Relaxed structures: NbWSi3C5

In NbWSi3C5, one C atom in 20 (site 4 of 5) was replaced by B, N or P. All runs used one cell of 40 atoms, in which the atoms and the lattice relaxed.

NbWSi3C5 (P3m1), relaxed in r2SCAN:
{"group": "P3m1", "cell": {"a": 3.142, "c": 13.532}, "sites": [["C", "1a", 0, 0, 0.3266], ["C", "1b", "1/3", "2/3", 0.5403], ["C", "1b", "1/3", "2/3", 0.9578], ["C", "1c", "2/3", "1/3", 0.1426], ["C", "1c", "2/3", "1/3", 0.7728], ["Nb", "1c", "2/3", "1/3", 0.612], ["Si", "1a", 0, 0, 0.1864], ["Si", "1b", "1/3", "2/3", 0.8154], ["Si", "1c", "2/3", "1/3", 0.0012], ["W", "1b", "1/3", "2/3", 0.3949]]}

NbWSi3C5 (P3m1), relaxed in r2SCAN+SOC:
{"group": "P3m1", "cell": {"a": 3.141, "c": 13.535}, "sites": [["C", "1a", 0, 0, 0.0422], ["C", "1a", 0, 0, 0.4596], ["C", "1b", "1/3", "2/3", 0.6735], ["C", "1c", "2/3", "1/3", 0.2272], ["C", "1c", "2/3", "1/3", 0.8574], ["Nb", "1c", "2/3", "1/3", 0.388], ["Si", "1a", 0, 0, 0.1845], ["Si", "1b", "1/3", "2/3", 0.8136], ["Si", "1c", "2/3", "1/3", 0.9988], ["W", "1a", 0, 0, 0.6051]]}

NbWSi3C5 (P3m1), relaxed in HSE06:
{"group": "P3m1", "cell": {"a": 3.135, "c": 13.475}, "sites": [["C", "1a", 0, 0, 0.3272], ["C", "1b", "1/3", "2/3", 0.5412], ["C", "1b", "1/3", "2/3", 0.9575], ["C", "1c", "2/3", "1/3", 0.1426], ["C", "1c", "2/3", "1/3", 0.7721], ["Nb", "1c", "2/3", "1/3", 0.6117], ["Si", "1a", 0, 0, 0.1864], ["Si", "1b", "1/3", "2/3", 0.815], ["Si", "1c", "2/3", "1/3", 0.0009], ["W", "1b", "1/3", "2/3", 0.3955]]}

NbWSi3C5 (P3m1), relaxed in HSE12:
{"group": "P3m1", "cell": {"a": 3.131, "c": 13.452}, "sites": [["C", "1a", 0, 0, 0.0426], ["C", "1a", 0, 0, 0.4587], ["C", "1b", "1/3", "2/3", 0.228], ["C", "1b", "1/3", "2/3", 0.8574], ["C", "1c", "2/3", "1/3", 0.6728], ["Nb", "1b", "1/3", "2/3", 0.3884], ["Si", "1a", 0, 0, 0.185], ["Si", "1b", "1/3", "2/3", 0.9991], ["Si", "1c", "2/3", "1/3", 0.8136], ["W", "1a", 0, 0, 0.6044]]}

B substituting for C (site 4 of 5) in NbWSi3C5 (P3m1), 1 in 20, relaxed in r2SCAN:
{"group": "P3m1", "cell": {"a": 6.286, "c": 13.573}, "sites": [["B", "1a", 0, 0, 0.5359], ["C", "1a", 0, 0, 0.9583], ["C", "1b", "1/3", "2/3", 0.3267], ["C", "1c", "2/3", "1/3", 0.1417], ["C", "1c", "2/3", "1/3", 0.7719], ["C", "3d", 0.0031, 0.5016, 0.541], ["C", "3d", 0.1666, 0.3332, 0.7745], ["C", "3d", 0.1668, 0.3336, 0.1424], ["C", "3d", 0.3402, 0.1701, 0.3254], ["C", "3d", 0.5001, 0.0003, 0.9579], ["Nb", "1c", "2/3", "1/3", 0.6085], ["Nb", "3d", 0.1689, 0.3377, 0.6154], ["Si", "1a", 0, 0, 0.8164], ["Si", "1b", "1/3", "2/3", 0.1866], ["Si", "1c", "2/3", "1/3", 0.0012], ["Si", "3d", 0.1668, 0.3336, 0.0014], ["Si", "3d", 0.334, 0.167, 0.1857], ["Si", "3d", 0.5006, 0.0012, 0.816], ["W", "1a", 0, 0, 0.3868], ["W", "3d", 0.0006, 0.5003, 0.3958]]}

B substituting for C (site 4 of 5) in NbWSi3C5 (P3m1), 1 in 20, relaxed in PBEsol:
{"group": "P3m1", "cell": {"a": 6.263, "c": 13.555}, "sites": [["B", "1a", 0, 0, 0.5355], ["C", "1a", 0, 0, 0.958], ["C", "1b", "1/3", "2/3", 0.3268], ["C", "1c", "2/3", "1/3", 0.1416], ["C", "1c", "2/3", "1/3", 0.7715], ["C", "3d", 0.0031, 0.5016, 0.5413], ["C", "3d", 0.1667, 0.3333, 0.7742], ["C", "3d", 0.1668, 0.3336, 0.1423], ["C", "3d", 0.3411, 0.1706, 0.3256], ["C", "3d", 0.5001, 0.0003, 0.9577], ["Nb", "1c", "2/3", "1/3", 0.6096], ["Nb", "3d", 0.1689, 0.3378, 0.6162], ["Si", "1a", 0, 0, 0.8159], ["Si", "1b", "1/3", "2/3", 0.1864], ["Si", "1c", "2/3", "1/3", 0.0009], ["Si", "3d", 0.1668, 0.3336, 0.0011], ["Si", "3d", 0.3339, 0.1669, 0.1856], ["Si", "3d", 0.5006, 0.0013, 0.8156], ["W", "1a", 0, 0, 0.3864], ["W", "3d", 0.0011, 0.5006, 0.3963]]}

B substituting for C (site 4 of 5) in NbWSi3C5 (P3m1), 1 in 20, relaxed in r2SCAN+SOC:
{"group": "P3m1", "cell": {"a": 6.284, "c": 13.577}, "sites": [["B", "1a", 0, 0, 0.5362], ["C", "1a", 0, 0, 0.9583], ["C", "1b", "1/3", "2/3", 0.3266], ["C", "1c", "2/3", "1/3", 0.1416], ["C", "1c", "2/3", "1/3", 0.7719], ["C", "3d", 0.003, 0.5015, 0.5411], ["C", "3d", 0.1666, 0.3333, 0.7745], ["C", "3d", 0.1668, 0.3336, 0.1423], ["C", "3d", 0.3399, 0.1699, 0.3252], ["C", "3d", 0.5001, 0.0003, 0.9579], ["Nb", "1c", "2/3", "1/3", 0.6086], ["Nb", "3d", 0.1689, 0.3379, 0.6154], ["Si", "1a", 0, 0, 0.8164], ["Si", "1b", "1/3", "2/3", 0.1866], ["Si", "1c", "2/3", "1/3", 0.0012], ["Si", "3d", 0.1668, 0.3336, 0.0014], ["Si", "3d", 0.3339, 0.167, 0.1856], ["Si", "3d", 0.5006, 0.0012, 0.8161], ["W", "1a", 0, 0, 0.3869], ["W", "3d", 0.0004, 0.5002, 0.3958]]}

B substituting for C (site 4 of 5) in NbWSi3C5 (P3m1), 1 in 20, relaxed in HSE06:
{"group": "P3m1", "cell": {"a": 6.272, "c": 13.522}, "sites": [["B", "1a", 0, 0, 0.5345], ["C", "1a", 0, 0, 0.958], ["C", "1b", "1/3", "2/3", 0.327], ["C", "1c", "2/3", "1/3", 0.1417], ["C", "1c", "2/3", "1/3", 0.7709], ["C", "3d", 0.0053, 0.5027, 0.5425], ["C", "3d", 0.1667, 0.3334, 0.774], ["C", "3d", 0.1667, 0.3335, 0.1424], ["C", "3d", 0.3427, 0.1714, 0.326], ["C", "3d", 0.5002, 0.0003, 0.9577], ["Nb", "1c", "2/3", "1/3", 0.6067], ["Nb", "3d", 0.1678, 0.3357, 0.6156], ["Si", "1a", 0, 0, 0.816], ["Si", "1b", "1/3", "2/3", 0.1865], ["Si", "1c", "2/3", "1/3", 0.0009], ["Si", "3d", 0.1668, 0.3336, 0.0011], ["Si", "3d", 0.3341, 0.167, 0.1857], ["Si", "3d", 0.5009, 0.0017, 0.8157], ["W", "1a", 0, 0, 0.3855], ["W", "3d", 0.0021, 0.501, 0.3969]]}

B substituting for C (site 4 of 5) in NbWSi3C5 (P3m1), 1 in 20, relaxed in HSE12:
{"group": "P3m1", "cell": {"a": 6.264, "c": 13.497}, "sites": [["B", "1a", 0, 0, 0.5342], ["C", "1a", 0, 0, 0.958], ["C", "1b", "1/3", "2/3", 0.3268], ["C", "1c", "2/3", "1/3", 0.1417], ["C", "1c", "2/3", "1/3", 0.7706], ["C", "3d", 0.0062, 0.5031, 0.543], ["C", "3d", 0.1667, 0.3333, 0.7739], ["C", "3d", 0.1667, 0.3334, 0.1423], ["C", "3d", 0.3435, 0.1718, 0.3261], ["C", "3d", 0.5002, 0.0003, 0.9576], ["Nb", "1c", "2/3", "1/3", 0.6057], ["Nb", "3d", 0.1677, 0.3353, 0.6156], ["Si", "1a", 0, 0, 0.8161], ["Si", "1b", "1/3", "2/3", 0.1864], ["Si", "1c", "2/3", "1/3", 0.0009], ["Si", "3d", 0.1668, 0.3336, 0.0011], ["Si", "3d", 0.3342, 0.1671, 0.1857], ["Si", "3d", 0.501, 0.002, 0.8156], ["W", "1a", 0, 0, 0.3852], ["W", "3d", 0.0027, 0.5014, 0.3972]]}

N substituting for C (site 4 of 5) in NbWSi3C5 (P3m1), 1 in 20, relaxed in r2SCAN:
{"group": "P3m1", "cell": {"a": 6.272, "c": 13.542}, "sites": [["C", "1a", 0, 0, 0.9575], ["C", "1b", "1/3", "2/3", 0.3249], ["C", "1c", "2/3", "1/3", 0.1427], ["C", "1c", "2/3", "1/3", 0.7731], ["C", "3d", 0, 0.5, 0.9578], ["C", "3d", 0.002, 0.501, 0.5417], ["C", "3d", 0.1665, 0.3329, 0.1424], ["C", "3d", 0.167, 0.3339, 0.7726], ["C", "3d", 0.3338, 0.1669, 0.3268], ["N", "1a", 0, 0, 0.5374], ["Nb", "1c", "2/3", "1/3", 0.6133], ["Nb", "3d", 0.1633, 0.3266, 0.6116], ["Si", "1a", 0, 0, 0.815], ["Si", "1b", "1/3", "2/3", 0.1854], ["Si", "1c", "2/3", "1/3", 0.0012], ["Si", "3d", 0.0005, 0.5003, 0.8155], ["Si", "3d", 0.1665, 0.333, 0.0011], ["Si", "3d", 0.3335, 0.1668, 0.1865], ["W", "1a", 0, 0, 0.3941], ["W", "3d", 0.0044, 0.5022, 0.3957]]}

N substituting for C (site 4 of 5) in NbWSi3C5 (P3m1), 1 in 20, relaxed in PBEsol:
{"group": "P3m1", "cell": {"a": 6.25, "c": 13.523}, "sites": [["C", "1a", 0, 0, 0.9572], ["C", "1b", "1/3", "2/3", 0.325], ["C", "1c", "2/3", "1/3", 0.1426], ["C", "1c", "2/3", "1/3", 0.7727], ["C", "3d", 0.0001, 0.5, 0.9575], ["C", "3d", 0.0022, 0.5011, 0.5423], ["C", "3d", 0.1664, 0.3328, 0.1423], ["C", "3d", 0.167, 0.3339, 0.7722], ["C", "3d", 0.3346, 0.1673, 0.3271], ["N", "1a", 0, 0, 0.5372], ["Nb", "1c", "2/3", "1/3", 0.6141], ["Nb", "3d", 0.1626, 0.3252, 0.6122], ["Si", "1a", 0, 0, 0.8144], ["Si", "1b", "1/3", "2/3", 0.1852], ["Si", "1c", "2/3", "1/3", 0.0009], ["Si", "3d", 0.0007, 0.5003, 0.8151], ["Si", "3d", 0.1665, 0.3329, 0.0008], ["Si", "3d", 0.3336, 0.1668, 0.1864], ["W", "1a", 0, 0, 0.3943], ["W", "3d", 0.0046, 0.5023, 0.3962]]}

N substituting for C (site 4 of 5) in NbWSi3C5 (P3m1), 1 in 20, relaxed in r2SCAN+SOC:
{"group": "P3m1", "cell": {"a": 6.27, "c": 13.545}, "sites": [["C", "1a", 0, 0, 0.9575], ["C", "1b", "1/3", "2/3", 0.3248], ["C", "1c", "2/3", "1/3", 0.1426], ["C", "1c", "2/3", "1/3", 0.7732], ["C", "3d", 0.0001, 0.5, 0.9578], ["C", "3d", 0.0019, 0.5009, 0.5418], ["C", "3d", 0.1665, 0.3329, 0.1424], ["C", "3d", 0.167, 0.3339, 0.7726], ["C", "3d", 0.3338, 0.1669, 0.3266], ["N", "1a", 0, 0, 0.5376], ["Nb", "1c", "2/3", "1/3", 0.6135], ["Nb", "3d", 0.1633, 0.3266, 0.6116], ["Si", "1a", 0, 0, 0.815], ["Si", "1b", "1/3", "2/3", 0.1854], ["Si", "1c", "2/3", "1/3", 0.0012], ["Si", "3d", 0.0005, 0.5003, 0.8156], ["Si", "3d", 0.1665, 0.333, 0.0011], ["Si", "3d", 0.3335, 0.1668, 0.1865], ["W", "1a", 0, 0, 0.3942], ["W", "3d", 0.0042, 0.5021, 0.3957]]}

N substituting for C (site 4 of 5) in NbWSi3C5 (P3m1), 1 in 20, relaxed in HSE06:
{"group": "P3m1", "cell": {"a": 6.258, "c": 13.482}, "sites": [["C", "1a", 0, 0, 0.9571], ["C", "1b", "1/3", "2/3", 0.325], ["C", "1c", "2/3", "1/3", 0.1428], ["C", "1c", "2/3", "1/3", 0.7721], ["C", "3d", 0.0029, 0.5015, 0.5429], ["C", "3d", 0.1664, 0.3328, 0.1424], ["C", "3d", 0.167, 0.334, 0.7718], ["C", "3d", 0.3345, 0.1672, 0.3276], ["C", "3d", 0.5, 0, 0.9574], ["N", "1a", 0, 0, 0.5378], ["Nb", "1c", "2/3", "1/3", 0.6129], ["Nb", "3d", 0.1629, 0.3258, 0.6112], ["Si", "1a", 0, 0, 0.8144], ["Si", "1b", "1/3", "2/3", 0.1852], ["Si", "1c", "2/3", "1/3", 0.001], ["Si", "3d", 0.0005, 0.5003, 0.815], ["Si", "3d", 0.1665, 0.3329, 0.0008], ["Si", "3d", 0.3336, 0.1668, 0.1866], ["W", "1a", 0, 0, 0.3943], ["W", "3d", 0.0057, 0.5029, 0.3967]]}

N substituting for C (site 4 of 5) in NbWSi3C5 (P3m1), 1 in 20, relaxed in HSE12:
{"group": "P3m1", "cell": {"a": 6.251, "c": 13.464}, "sites": [["C", "1a", 0, 0, 0.957], ["C", "1b", "1/3", "2/3", 0.3251], ["C", "1c", "2/3", "1/3", 0.1428], ["C", "1c", "2/3", "1/3", 0.7723], ["C", "3d", 0, 0.5, 0.9574], ["C", "3d", 0.0019, 0.5009, 0.5426], ["C", "3d", 0.1664, 0.3328, 0.1423], ["C", "3d", 0.1669, 0.3339, 0.7717], ["C", "3d", 0.3329, 0.1664, 0.3274], ["N", "1a", 0, 0, 0.5397], ["Nb", "1c", "2/3", "1/3", 0.6131], ["Nb", "3d", 0.1642, 0.3283, 0.611], ["Si", "1a", 0, 0, 0.8147], ["Si", "1b", "1/3", "2/3", 0.1852], ["Si", "1c", "2/3", "1/3", 0.001], ["Si", "3d", 0.0005, 0.5002, 0.815], ["Si", "3d", 0.1665, 0.333, 0.0008], ["Si", "3d", 0.3334, 0.1667, 0.1865], ["W", "1a", 0, 0, 0.3953], ["W", "3d", 0.0049, 0.5024, 0.3966]]}

P substituting for C (site 4 of 5) in NbWSi3C5 (P3m1), 1 in 20, relaxed in r2SCAN:
{"group": "P3m1", "cell": {"a": 6.283, "c": 13.785}, "sites": [["C", "1a", 0, 0, 0.9601], ["C", "1b", "1/3", "2/3", 0.3256], ["C", "1c", "2/3", "1/3", 0.1388], ["C", "1c", "2/3", "1/3", 0.7733], ["C", "3d", 0.0026, 0.5013, 0.5402], ["C", "3d", 0.1667, 0.3334, 0.7795], ["C", "3d", 0.1671, 0.3342, 0.1413], ["C", "3d", 0.3492, 0.1746, 0.3203], ["C", "3d", 0.5003, 0.0006, 0.9592], ["Nb", "1c", "2/3", "1/3", 0.6056], ["Nb", "3d", 0.1784, 0.3567, 0.6241], ["P", "1a", 0, 0, 0.5285], ["Si", "1a", 0, 0, 0.8199], ["Si", "1b", "1/3", "2/3", 0.1862], ["Si", "1c", "2/3", "1/3", 0.0012], ["Si", "3d", 0.167, 0.334, 0.0021], ["Si", "3d", 0.3359, 0.168, 0.1829], ["Si", "3d", 0.5014, 0.0029, 0.8193], ["W", "1a", 0, 0, 0.3686], ["W", "3d", 0.0003, 0.5002, 0.3952]]}

P substituting for C (site 4 of 5) in NbWSi3C5 (P3m1), 1 in 20, relaxed in PBEsol:
{"group": "P3m1", "cell": {"a": 6.256, "c": 13.769}, "sites": [["C", "1a", 0, 0, 0.9598], ["C", "1b", "1/3", "2/3", 0.3254], ["C", "1c", "2/3", "1/3", 0.1386], ["C", "1c", "2/3", "1/3", 0.7727], ["C", "3d", 0.0022, 0.5011, 0.5408], ["C", "3d", 0.1667, 0.3334, 0.7792], ["C", "3d", 0.1671, 0.3343, 0.1411], ["C", "3d", 0.3511, 0.1756, 0.3205], ["C", "3d", 0.5003, 0.0006, 0.9588], ["Nb", "1c", "2/3", "1/3", 0.6077], ["Nb", "3d", 0.1781, 0.3563, 0.6248], ["P", "1a", 0, 0, 0.5281], ["Si", "1a", 0, 0, 0.8196], ["Si", "1b", "1/3", "2/3", 0.1859], ["Si", "1c", "2/3", "1/3", 0.0009], ["Si", "3d", 0.167, 0.334, 0.0018], ["Si", "3d", 0.3358, 0.1679, 0.1828], ["Si", "3d", 0.5015, 0.0029, 0.8188], ["W", "1a", 0, 0, 0.3681], ["W", "3d", 0.0012, 0.5006, 0.3958]]}

P substituting for C (site 4 of 5) in NbWSi3C5 (P3m1), 1 in 20, relaxed in r2SCAN+SOC:
{"group": "P3m1", "cell": {"a": 6.282, "c": 13.786}, "sites": [["C", "1a", 0, 0, 0.9601], ["C", "1b", "1/3", "2/3", 0.3255], ["C", "1c", "2/3", "1/3", 0.1388], ["C", "1c", "2/3", "1/3", 0.7734], ["C", "3d", 0.0026, 0.5013, 0.5403], ["C", "3d", 0.1667, 0.3335, 0.7795], ["C", "3d", 0.1671, 0.3342, 0.1413], ["C", "3d", 0.3492, 0.1746, 0.3203], ["C", "3d", 0.5003, 0.0006, 0.9592], ["Nb", "1c", "2/3", "1/3", 0.6057], ["Nb", "3d", 0.1784, 0.3567, 0.6241], ["P", "1a", 0, 0, 0.5285], ["Si", "1a", 0, 0, 0.8199], ["Si", "1b", "1/3", "2/3", 0.1861], ["Si", "1c", "2/3", "1/3", 0.0012], ["Si", "3d", 0.167, 0.334, 0.0021], ["Si", "3d", 0.3359, 0.168, 0.1829], ["Si", "3d", 0.5014, 0.0029, 0.8193], ["W", "1a", 0, 0, 0.3684], ["W", "3d", 0.0004, 0.5002, 0.3952]]}

P substituting for C (site 4 of 5) in NbWSi3C5 (P3m1), 1 in 20, relaxed in HSE06:
{"group": "P3m1", "cell": {"a": 6.267, "c": 13.729}, "sites": [["C", "1a", 0, 0, 0.9599], ["C", "1b", "1/3", "2/3", 0.326], ["C", "1c", "2/3", "1/3", 0.139], ["C", "1c", "2/3", "1/3", 0.7723], ["C", "3d", 0.0065, 0.5033, 0.5418], ["C", "3d", 0.1668, 0.3336, 0.779], ["C", "3d", 0.1671, 0.3342, 0.1414], ["C", "3d", 0.3511, 0.1755, 0.3211], ["C", "3d", 0.5003, 0.0007, 0.9589], ["Nb", "1c", "2/3", "1/3", 0.6026], ["Nb", "3d", 0.1769, 0.3538, 0.6244], ["P", "1a", 0, 0, 0.5268], ["Si", "1a", 0, 0, 0.8196], ["Si", "1b", "1/3", "2/3", 0.1863], ["Si", "1c", "2/3", "1/3", 0.001], ["Si", "3d", 0.167, 0.3341, 0.0018], ["Si", "3d", 0.3359, 0.168, 0.183], ["Si", "3d", 0.5017, 0.0034, 0.8188], ["W", "1a", 0, 0, 0.3664], ["W", "3d", 0.0015, 0.5007, 0.3966]]}

P substituting for C (site 4 of 5) in NbWSi3C5 (P3m1), 1 in 20, relaxed in HSE12:
{"group": "P3m1", "cell": {"a": 6.259, "c": 13.708}, "sites": [["C", "1a", 0, 0, 0.9598], ["C", "1b", "1/3", "2/3", 0.3257], ["C", "1c", "2/3", "1/3", 0.1391], ["C", "1c", "2/3", "1/3", 0.7722], ["C", "3d", 0.0092, 0.5046, 0.5426], ["C", "3d", 0.1668, 0.3337, 0.779], ["C", "3d", 0.1671, 0.3342, 0.1413], ["C", "3d", 0.3513, 0.1756, 0.3212], ["C", "3d", 0.5004, 0.0007, 0.9588], ["Nb", "1c", "2/3", "1/3", 0.6], ["Nb", "3d", 0.1761, 0.3523, 0.6246], ["P", "1a", 0, 0, 0.5255], ["Si", "1a", 0, 0, 0.8197], ["Si", "1b", "1/3", "2/3", 0.1865], ["Si", "1c", "2/3", "1/3", 0.001], ["Si", "3d", 0.1671, 0.3341, 0.0018], ["Si", "3d", 0.3359, 0.1679, 0.1829], ["Si", "3d", 0.502, 0.0039, 0.8189], ["W", "1a", 0, 0, 0.3647], ["W", "3d", 0.0019, 0.501, 0.3976]]}
